Trigonal Rh2CoPt from first principles

This crystal was built from Ru2CoPt (P3m1; itself made from Ru by substitution) by replacing Ru by Rh.

VASP relaxed the cell in PBE, with PBE PAW potentials (Co, Rh_pv, Pt), a 450 eV cutoff, Gaussian smearing of 0.1 eV. A copy was also relaxed with the machine-learned potential SevenNet-0.

Computing times, on virtual CPUs of a shared server
Method | k-points | One run
PBE (VASP) | 17×17×5 | 3.2 min on 1 CPU
r2SCAN (VASP) | 17×17×5 | 9.1 min on 2 CPUs
SevenNet-0 | n/a | under 1 s on 1 CPU
One run is the wall time to compute the 4-atom cell from scratch, at fixed geometry with those k-points, plus any analysis of its bands, orbitals and charges, which differs between methods.

The plasma energy is the unscreened one, from the bands' slopes on the Fermi surface, which was sampled on a fine grid of its own, and not on the k-mesh. It is not the plasmon's energy, which is shifted by transitions between bands. Among metals that have been measured, Drude fits to optical data mostly come within 10% of such values for simple and noble metals. They are up to about 40% lower for transition metals and their compounds, and lower still for strongly correlated ones. The mean over directions is a root mean square, and can be far from the value in any one direction: here the values in the basal plane and along c differ by a factor of up to 1.8. Spin-orbit coupling can matter with Pt: in tests on metals with 5d elements, it lowered the plasma energy by 5% typically and 17% at most. Bulk Rh2CoPt was computed with parallel spins. At its relaxed geometry under PBE, the lower of two antiparallel starts ends within 15 meV per magnetic atom, so the true order is left open.

Formation energy (eV/atom): PBE gives 0.025, SevenNet-0 gives 0.025
Spin moment per atom (μB): PBE gives 0.72
Volume per atom (Å³): PBE gives 13.91, SevenNet-0 gives 13.86
Drude plasma energy (mean over directions), in eV: PBE gives 5.64

It has no band gap in PBE, and the states at the Fermi level are mainly Rh d and Co d. r2SCAN in the program VASP disagrees on the spin moment per atom, giving 0.98 μB.

At 0 K, SevenNet-0 finds no imaginary vibration in a supercell of 64 atoms. In PBE it is unstable against its elements.

The crystal is trigonal (P3m1). Its primitive cell in fractional coordinates:
a, b, c = 2.713, 2.713, 8.728 Å; α, β, γ = 90°, 90°, 120°
Co 0.3333 0.6667 0.131
Rh 0.6667 0.3333 0.3641
Rh 0.3333 0.6667 0.6175
Pt 0.6667 0.3333 0.8874